Relaxed structures: Zr2Si

Films of Zr2Si with (100) faces were cut to different thicknesses. Each has the bulk's composition, and bare surfaces. The in-plane lattice was held at the bulk's, and all atoms relaxed.

Zr2Si (I4/mmm), relaxed in r2SCAN+rVV10:
{"group": "I4/mmm", "cell": {"a": 3.901, "c": 15.262}, "sites": [["Si", "4e", 0, 0, 0.3617], ["Zr", "4c", 0, 0.5, 0], ["Zr", "4e", 0, 0, 0.1803]]}

The (100) surface of Zr2Si (I4/mmm), 3.9 Å film, relaxed in r2SCAN:
12
Lattice="15.2912 0 0 0 3.9112 0 0 0 14.9338" pbc="T T F"
Zr 0 0 6.318
Zr 7.646 0 6.336
Si 1.949 1.956 6.663
Zr 4.866 1.956 6.735
Zr 10.426 1.956 6.735
Si 13.342 1.956 6.663
Zr 2.78 0 8.199
Zr 12.511 0 8.199
Si 5.696 0 8.271
Si 9.595 0 8.271
Zr 0 1.956 8.598
Zr 7.646 1.956 8.615

The (100) surface of Zr2Si (I4/mmm), 3.9 Å film, relaxed in PBEsol:
12
Lattice="15.1686 0 0 0 3.8713 0 0 0 14.9338" pbc="T T F"
Zr 0 0 6.279
Zr 7.584 0 6.385
Si 1.928 1.936 6.615
Si 13.241 1.936 6.615
Zr 4.835 1.936 6.769
Zr 10.333 1.936 6.769
Zr 2.749 0 8.164
Zr 12.42 0 8.164
Si 5.657 0 8.318
Si 9.512 0 8.318
Zr 0 1.936 8.549
Zr 7.584 1.936 8.655

The (100) surface of Zr2Si (I4/mmm), 3.9 Å film, relaxed in r2SCAN+rVV10:
12
Lattice="15.2619 0 0 0 3.9007 0 0 0 14.9338" pbc="T T F"
Zr 0 0 6.311
Zr 7.631 0 6.338
Si 1.946 1.95 6.658
Zr 4.859 1.95 6.731
Zr 10.403 1.95 6.731
Si 13.316 1.95 6.658
Zr 2.772 0 8.203
Zr 12.49 0 8.203
Si 5.685 0 8.275
Si 9.577 0 8.275
Zr 0 1.95 8.596
Zr 7.631 1.95 8.623

The (100) surface of Zr2Si (I4/mmm), 5.8 Å film, relaxed in r2SCAN:
18
Lattice="15.2912 0 0 0 3.9112 0 0 0 16.8675" pbc="T T F"
Zr 0 0 6.117
Zr 7.646 0 6.318
Si 2.01 1.956 6.516
Si 13.281 1.956 6.516
Zr 4.841 1.956 6.787
Zr 10.45 1.956 6.787
Zr 2.735 0 8.434
Si 5.645 0 8.434
Si 9.646 0 8.434
Zr 12.556 0 8.434
Zr 0 1.956 8.434
Zr 7.646 1.956 8.434
Zr 4.841 1.956 10.08
Zr 10.45 1.956 10.08
Si 2.01 1.956 10.352
Si 13.281 1.956 10.352
Zr 7.646 0 10.549
Zr 0 0 10.75

The (100) surface of Zr2Si (I4/mmm), 5.8 Å film, relaxed in PBEsol:
18
Lattice="15.1686 0 0 0 3.8713 0 0 0 16.8675" pbc="T T F"
Zr 0 0 6.169
Zr 7.584 0 6.333
Si 2.01 1.936 6.548
Si 13.159 1.936 6.548
Zr 4.819 1.936 6.788
Zr 10.35 1.936 6.788
Zr 2.753 0 8.434
Si 5.613 0 8.434
Si 9.556 0 8.434
Zr 12.415 0 8.434
Zr 0 1.936 8.434
Zr 7.584 1.936 8.434
Zr 4.819 1.936 10.079
Zr 10.35 1.936 10.079
Si 2.01 1.936 10.319
Si 13.159 1.936 10.319
Zr 7.584 0 10.535
Zr 0 0 10.699

The (100) surface of Zr2Si (I4/mmm), 5.8 Å film, relaxed in r2SCAN+rVV10:
18
Lattice="15.2619 0 0 0 3.9007 0 0 0 16.8675" pbc="T T F"
Zr 0 0 6.115
Zr 7.631 0 6.316
Si 2.008 1.95 6.516
Si 13.254 1.95 6.516
Zr 4.835 1.95 6.782
Zr 10.427 1.95 6.782
Zr 2.732 0 8.434
Si 5.633 0 8.434
Si 9.628 0 8.434
Zr 12.53 0 8.434
Zr 0 1.95 8.434
Zr 7.631 1.95 8.434
Zr 4.835 1.95 10.085
Zr 10.427 1.95 10.085
Si 2.008 1.95 10.352
Si 13.254 1.95 10.352
Zr 7.631 0 10.551
Zr 0 0 10.752

The (100) surface of Zr2Si (I4/mmm), 7.7 Å film, relaxed in r2SCAN:
24
Lattice="15.2912 0 0 0 3.9112 0 0 0 18.8013" pbc="T T F"
Zr 0 0 6.173
Zr 7.646 0 6.268
Si 2.031 1.956 6.55
Si 13.26 1.956 6.55
Zr 4.78 1.956 6.725
Zr 10.511 1.956 6.725
Zr 7.646 1.956 8.298
Si 5.6 0 8.367
Si 9.691 0 8.367
Zr 0 1.956 8.393
Zr 2.739 0 8.478
Zr 12.552 0 8.478
Zr 4.907 1.956 10.323
Zr 10.385 1.956 10.323
Zr 7.646 0 10.408
Si 2.046 1.956 10.435
Si 13.246 1.956 10.435
Zr 0 0 10.503
Zr 2.866 0 12.077
Zr 12.426 0 12.077
Si 5.614 0 12.251
Si 9.677 0 12.251
Zr 0 1.956 12.534
Zr 7.646 1.956 12.628

The (100) surface of Zr2Si (I4/mmm), 7.7 Å film, relaxed in PBEsol:
24
Lattice="15.1686 0 0 0 3.8713 0 0 0 18.8013" pbc="T T F"
Zr 0 0 6.179
Zr 7.584 0 6.335
Si 2.038 1.936 6.55
Si 13.131 1.936 6.55
Zr 4.776 1.936 6.754
Zr 10.393 1.936 6.754
Si 5.562 0 8.413
Si 9.607 0 8.413
Zr 0 1.936 8.357
Zr 7.584 1.936 8.357
Zr 2.735 0 8.465
Zr 12.434 0 8.465
Zr 4.849 1.936 10.336
Zr 10.319 1.936 10.336
Zr 0 0 10.444
Zr 7.584 0 10.445
Si 2.023 1.936 10.388
Si 13.146 1.936 10.388
Zr 2.809 0 12.048
Zr 12.36 0 12.048
Si 5.546 0 12.251
Si 9.622 0 12.251
Zr 0 1.936 12.467
Zr 7.584 1.936 12.622

The (100) surface of Zr2Si (I4/mmm), 7.7 Å film, relaxed in r2SCAN+rVV10:
24
Lattice="15.2619 0 0 0 3.9007 0 0 0 18.8013" pbc="T T F"
Zr 0 0 6.171
Zr 7.631 0 6.27
Si 2.031 1.95 6.545
Si 13.231 1.95 6.545
Zr 4.776 1.95 6.721
Zr 10.486 1.95 6.721
Zr 7.631 1.95 8.306
Si 5.589 0 8.372
Si 9.673 0 8.372
Zr 0 1.95 8.391
Zr 2.735 0 8.478
Zr 12.527 0 8.478
Zr 4.896 1.95 10.323
Zr 10.366 1.95 10.323
Zr 7.631 0 10.411
Si 2.042 1.95 10.43
Si 13.22 1.95 10.43
Zr 0 0 10.496
Zr 2.855 0 12.081
Zr 12.407 0 12.081
Si 5.6 0 12.256
Si 9.662 0 12.256
Zr 0 1.95 12.531
Zr 7.631 1.95 12.631
